Relaxed structures: PbSrSn2O6

In PbSrSn2O6, every Sn atom was replaced by Zr, Nb, Ru or Hf. Each began in the structure of PbSrSn2O6, and the atoms and the lattice relaxed within its symmetry.

PbSrZr2O6 (P4mm), unstable to distortion according to a learned potential, relaxed in PBE:
{"group": "P4mm", "cell": {"a": 4.158, "c": 8.556}, "sites": [["O", "1a", 0, 0, 0.2774], ["O", "1a", 0, 0, 0.7813], ["O", "2c", 0, 0.5, 0.0181], ["O", "2c", 0, 0.5, 0.5101], ["Pb", "1b", 0.5, 0.5, 0.8267], ["Sr", "1b", 0.5, 0.5, 0.3273], ["Zr", "1a", 0, 0, 0.0452], ["Zr", "1a", 0, 0, 0.5457]]}

PbSrHf2O6 (P4mm), unstable to distortion according to a learned potential, relaxed in PBE:
{"group": "P4mm", "cell": {"a": 4.148, "c": 8.43}, "sites": [["Hf", "1a", 0, 0, 0.0423], ["Hf", "1a", 0, 0, 0.5418], ["O", "1a", 0, 0, 0.2798], ["O", "1a", 0, 0, 0.7827], ["O", "2c", 0, 0.5, 0.0227], ["O", "2c", 0, 0.5, 0.5135], ["Pb", "1b", 0.5, 0.5, 0.8205], ["Sr", "1b", 0.5, 0.5, 0.3207]]}

PbSrRu2O6 (P4mm), held on the lattice of PbSrSn2O6, spin-polarized, relaxed in PBE:
{"group": "P4mm", "cell": {"a": 4.116, "c": 8.291}, "sites": [["O", "1a", 0, 0, 0.2775], ["O", "1a", 0, 0, 0.7774], ["O", "2c", 0, 0.5, 0.0218], ["O", "2c", 0, 0.5, 0.5153], ["Pb", "1b", 0.5, 0.5, 0.8254], ["Ru", "1a", 0, 0, 0.0435], ["Ru", "1a", 0, 0, 0.5425], ["Sr", "1b", 0.5, 0.5, 0.3195]]}
